Relaxed structures: NiAg2Cu5

The amount of Cd in NiAg2Cu5 was varied, by putting it in place of one Ag atom (next to 6 Ag and 6 Cu) in cells of 32 and 16 atoms. In each cell the atoms and the lattice relaxed.

NiAg2Cu5 (R3m), spin-polarized, relaxed in PBEsol:
{"group": "R3m", "cell": {"a": 2.638, "c": 50.492}, "sites": [["Ag", "3a", 0, 0, 0.0022], ["Ag", "3a", 0, 0, 0.2468], ["Cu", "3a", 0, 0, 0.1256], ["Cu", "3a", 0, 0, 0.3801], ["Cu", "3a", 0, 0, 0.4983], ["Cu", "3a", 0, 0, 0.6244], ["Cu", "3a", 0, 0, 0.7528], ["Ni", "3a", 0, 0, 0.8698]]}

Cd substituting for Ag (next to 6 Ag and 6 Cu) in NiAg2Cu5 (R3m), 12.5% Cd, spin-polarized, relaxed in PBEsol:
{"group": "R3m", "cell": {"a": 5.296, "c": 50.412}, "sites": [["Ag", "3a", 0, 0, 0.7537], ["Ag", "9b", 0.1667, 0.3334, 0.331], ["Ag", "9b", 0.1667, 0.3334, 0.0866], ["Cd", "3a", 0, 0, 0.998], ["Cu", "3a", 0, 0, 0.2468], ["Cu", "3a", 0, 0, 0.3757], ["Cu", "3a", 0, 0, 0.5018], ["Cu", "3a", 0, 0, 0.6196], ["Cu", "3a", 0, 0, 0.8744], ["Cu", "9b", 0.003, 0.5015, 0.376], ["Cu", "9b", 0.1667, 0.3334, 0.5803], ["Cu", "9b", 0.1667, 0.3334, 0.8351], ["Cu", "9b", 0.1668, 0.3336, 0.2077], ["Cu", "9b", 0.1676, 0.3352, 0.9527], ["Ni", "3a", 0, 0, 0.1303], ["Ni", "9b", 0.0008, 0.5004, 0.1303]]}

Cd substituting for Ag (next to 6 Ag and 6 Cu) in NiAg2Cu5 (R3m), 25% Cd, spin-polarized, relaxed in PBEsol:
16
Lattice="-2.6504 0 0 1.3252 -2.2953 0 1.3252 -0.7651 33.7829" pbc="T T T"
Cu -1.325 -0.765 2.249
Ag 0 -1.53 4.476
Ni 1.325 -2.295 6.669
Cu -1.325 -0.765 8.592
Cu 0 -1.53 10.572
Cu 1.325 -2.295 12.558
Cu -1.325 -0.765 14.537
Ag 0 -1.53 16.783
Cu 1.325 -2.295 19.019
Ag -1.325 -0.765 21.245
Ni 0 -1.53 23.439
Cu 1.325 -2.295 25.361
Cu -1.325 -0.765 27.342
Cu 0 -1.53 29.33
Cu 1.325 -2.295 31.31
Cd -1.325 -0.765 33.673
